Relaxed structures: WP2

Biaxial strain was applied to WP2 in the (100) plane. Positive strain is tensile. The atoms and the rest of the lattice relaxed, so that the only stress is the imposed one.

WP2 (Cmc21), -1% biaxial strain in the (100) plane, relaxed in PBE (VASP):
{"group": "Cmc2_1", "cell": {"a": 3.21, "b": 11.099, "c": 4.952}, "sites": [["P", "4a", 0, 0.0703, 0.8822], ["P", "4a", 0, 0.2024, 0.2011], ["W", "4a", 0, 0.4073, 0.9997]]}

WP2 (Cmc21), -0.5% biaxial strain in the (100) plane, relaxed in PBE (VASP):
{"group": "Cmc2_1", "cell": {"a": 3.199, "b": 11.155, "c": 4.978}, "sites": [["P", "4a", 0, 0.07, 0.8826], ["P", "4a", 0, 0.2021, 0.2005], ["W", "4a", 0, 0.407, 0.9999]]}

WP2 (Cmc21), +0.5% biaxial strain in the (100) plane, relaxed in PBE (VASP):
{"group": "Cmc2_1", "cell": {"a": 3.179, "b": 11.267, "c": 5.028}, "sites": [["P", "4a", 0, 0.0694, 0.8833], ["P", "4a", 0, 0.2013, 0.1994], ["W", "4a", 0, 0.4065, 0.0003]]}

WP2 (Cmc21), +1% biaxial strain in the (100) plane, relaxed in PBE (VASP):
{"group": "Cmc2_1", "cell": {"a": 3.169, "b": 11.323, "c": 5.053}, "sites": [["P", "4a", 0, 0.0691, 0.8836], ["P", "4a", 0, 0.2009, 0.1989], ["W", "4a", 0, 0.4063, 0.0005]]}

WP2 (Cmc21), +1% biaxial strain in the (100) plane, other dimensions held, relaxed in PBE (VASP):
{"group": "Cmc2_1", "cell": {"a": 3.189, "b": 11.323, "c": 5.053}, "sites": [["P", "4a", 0, 0.069, 0.8833], ["P", "4a", 0, 0.2008, 0.1992], ["W", "4a", 0, 0.4064, 0.0006]]}
